Magnetic moments of Rh4CoPb2P (Pbam)

The starting structure is that of Rh5Ga2As (Pbam), with the Rh on one of its sites replaced by Co, Ga replaced by Pb, and As replaced by P.

VASP relaxed the atoms and the lattice in PBE, with PBE PAW potentials (P, Co, Rh_pv, Pb_d), a 520 eV cutoff, Gaussian smearing of 0.1 eV and 4×3×7 k-points along the computed cell's own vectors. The spins are collinear and spin–orbit coupling is left out, so no moment has an orbital part. An atom's moment is the part within a sphere round it, so the atoms' moments needn't add up to the cell's. In a test, such moments on V to Ni lay typically 0.2 to 0.4 μB from measured ordered moments. In a test, a search of spin orders like the one below ended with antiparallel spins for three in four known antiferromagnets, and with parallel ones for seven in eight ferromagnets.

Computing times, on virtual CPUs of a shared Intel Xeon server
Method | k-points | Work | Runs | Total CPU time
PBE (VASP) | 4×3×7 | 1 cell of 16 atoms, relaxed | 6 | 3.4 h
A total includes any relaxation, mostly from another method's geometry, and further runs for band edges, spin states, other properties or references, whose cells and meshes can differ.

A machine-learned potential finds that the relaxed structure, once disturbed, distorts and gains about 60 meV per atom or more. The PBE formation energy is against the pure elements, each relaxed by the same method, and has no fitted corrections. In a test on known compounds, such values lay typically 0.05 eV per atom from measured enthalpies, and over 0.18 in one case of ten. It doesn't show whether the crystal is stable against other compounds.

Property | Method and value
Net spin moment of the 16-atom cell | PBE gives 0.00 μB
Formation energy | PBE gives −0.044 eV/atom
Volume | PBE gives 16.36 Å³ per atom

In PBE the state given has antiparallel spins that cancel, and no gap or one of under 0.1 eV. Its spins started with sizes of 2.5 μB on Co. The crystal was first relaxed from a start with parallel spins, and one other pattern of signs was then tried at that geometry. That lay 5 meV per atom of Co below the first state, so it was relaxed in its turn and is the one given. The first had parallel spins, with a net moment of 1.91 μB for this cell. So small a difference leaves the true order open. The relaxation kept the symmetry of the atoms and their starting spins. Any distortions of under 0.02 Å were then averaged out.

The crystal is orthorhombic (Pbam). Its 16-atom cell in extended XYZ format, in Å:
16
Lattice="6.2107 0 0 0 10.7229 0 0 0 3.9305" pbc="T T T"
P 0 5.361 0
P 3.105 0 0
Co 3.105 5.361 0
Co 0 0 0
Rh 2.028 9.875 1.965
Rh 4.182 0.848 1.965
Rh 5.134 6.209 1.965
Rh 1.077 4.514 1.965
Rh 5.565 3.189 0
Rh 0.646 7.534 0
Rh 2.459 2.172 0
Rh 3.751 8.55 0
Pb 2.499 7.056 1.965
Pb 3.712 3.667 1.965
Pb 0.607 1.694 1.965
Pb 5.604 9.028 1.965

Spin moments in μB, in the same order of atoms:
PBE: 0.00 0.00 1.13 −1.13 −0.03 −0.03 0.03 0.03 0.04 0.04 −0.04 −0.04 −0.02 −0.02 0.02 0.02